Relaxed structures: Ti5Ru

A uniaxial stress strained Ti5Ru along [100]. Positive strain is tensile. Indices refer to the conventional cell of the ordered crystal (Cmmm). On the cubic axes of the simpler crystal in which Ti and Ru aren't told apart, [100] is of the type <110>. The atoms and the rest of the lattice relaxed, so that the only stress is the imposed one.

Ti5Ru (Cmmm), +1% uniaxial strain along [100], relaxed in r2SCAN:
{"group": "Cmmm", "cell": {"a": 4.569, "b": 13.905, "c": 3.084}, "sites": [["Ru", "2c", 0, 0.5, 0.5], ["Ti", "2a", 0, 0, 0], ["Ti", "4i", 0, 0.3546, 0], ["Ti", "4j", 0, 0.179, 0.5]]}

Ti5Ru (Cmmm), +1% uniaxial strain along [100], relaxed in PBEsol:
{"group": "Cmmm", "cell": {"a": 4.525, "b": 13.73, "c": 3.055}, "sites": [["Ru", "2c", 0, 0.5, 0.5], ["Ti", "2a", 0, 0, 0], ["Ti", "4i", 0, 0.3526, 0], ["Ti", "4j", 0, 0.1772, 0.5]]}

Ti5Ru (Cmmm), +1% uniaxial strain along [100], relaxed in r2SCAN+SOC:
{"group": "Cmmm", "cell": {"a": 4.569, "b": 13.909, "c": 3.084}, "sites": [["Ru", "2c", 0, 0.5, 0.5], ["Ti", "2a", 0, 0, 0], ["Ti", "4i", 0, 0.3547, 0], ["Ti", "4j", 0, 0.179, 0.5]]}

Ti5Ru (Cmmm), +2% uniaxial strain along [100], relaxed in r2SCAN:
{"group": "Cmmm", "cell": {"a": 4.614, "b": 13.873, "c": 3.076}, "sites": [["Ru", "2c", 0, 0.5, 0.5], ["Ti", "2a", 0, 0, 0], ["Ti", "4i", 0, 0.3547, 0], ["Ti", "4j", 0, 0.1788, 0.5]]}

Ti5Ru (Cmmm), +2% uniaxial strain along [100], relaxed in PBEsol:
{"group": "Cmmm", "cell": {"a": 4.57, "b": 13.697, "c": 3.046}, "sites": [["Ru", "2c", 0, 0.5, 0.5], ["Ti", "2a", 0, 0, 0], ["Ti", "4i", 0, 0.3527, 0], ["Ti", "4j", 0, 0.177, 0.5]]}

Ti5Ru (Cmmm), +2% uniaxial strain along [100], relaxed in r2SCAN+SOC:
{"group": "Cmmm", "cell": {"a": 4.614, "b": 13.878, "c": 3.076}, "sites": [["Ru", "2c", 0, 0.5, 0.5], ["Ti", "2a", 0, 0, 0], ["Ti", "4i", 0, 0.3548, 0], ["Ti", "4j", 0, 0.1789, 0.5]]}

Ti5Ru (Cmmm), +3% uniaxial strain along [100], relaxed in r2SCAN:
{"group": "Cmmm", "cell": {"a": 4.66, "b": 13.841, "c": 3.069}, "sites": [["Ru", "2c", 0, 0.5, 0.5], ["Ti", "2a", 0, 0, 0], ["Ti", "4i", 0, 0.3548, 0], ["Ti", "4j", 0, 0.1787, 0.5]]}

Ti5Ru (Cmmm), +3% uniaxial strain along [100], relaxed in PBEsol:
{"group": "Cmmm", "cell": {"a": 4.615, "b": 13.667, "c": 3.037}, "sites": [["Ru", "2c", 0, 0.5, 0.5], ["Ti", "2a", 0, 0, 0], ["Ti", "4i", 0, 0.3528, 0], ["Ti", "4j", 0, 0.1769, 0.5]]}

Ti5Ru (Cmmm), +3% uniaxial strain along [100], relaxed in r2SCAN+SOC:
{"group": "Cmmm", "cell": {"a": 4.659, "b": 13.846, "c": 3.069}, "sites": [["Ru", "2c", 0, 0.5, 0.5], ["Ti", "2a", 0, 0, 0], ["Ti", "4i", 0, 0.3549, 0], ["Ti", "4j", 0, 0.1788, 0.5]]}

Ti5Ru (Cmmm), +3% uniaxial strain along [100], relaxed in HSE06:
{"group": "Cmmm", "cell": {"a": 4.653, "b": 13.881, "c": 3.054}, "sites": [["Ru", "2c", 0, 0.5, 0.5], ["Ti", "2a", 0, 0, 0], ["Ti", "4i", 0, 0.3562, 0], ["Ti", "4j", 0, 0.1809, 0.5]]}

Ti5Ru (Cmmm), +3% uniaxial strain along [100], other dimensions held, relaxed in r2SCAN:
{"group": "Cmmm", "cell": {"a": 4.66, "b": 13.937, "c": 3.093}, "sites": [["Ru", "2c", 0, 0.5, 0.5], ["Ti", "2a", 0, 0, 0], ["Ti", "4i", 0, 0.3554, 0], ["Ti", "4j", 0, 0.179, 0.5]]}

Ti5Ru (Cmmm), +3% uniaxial strain along [100], other dimensions held, relaxed in PBEsol:
{"group": "Cmmm", "cell": {"a": 4.615, "b": 13.758, "c": 3.066}, "sites": [["Ru", "2c", 0, 0.5, 0.5], ["Ti", "2a", 0, 0, 0], ["Ti", "4i", 0, 0.3535, 0], ["Ti", "4j", 0, 0.1772, 0.5]]}

Ti5Ru (Cmmm), +3% uniaxial strain along [100], other dimensions held, relaxed in r2SCAN+SOC:
{"group": "Cmmm", "cell": {"a": 4.659, "b": 13.942, "c": 3.092}, "sites": [["Ru", "2c", 0, 0.5, 0.5], ["Ti", "2a", 0, 0, 0], ["Ti", "4i", 0, 0.3555, 0], ["Ti", "4j", 0, 0.1791, 0.5]]}
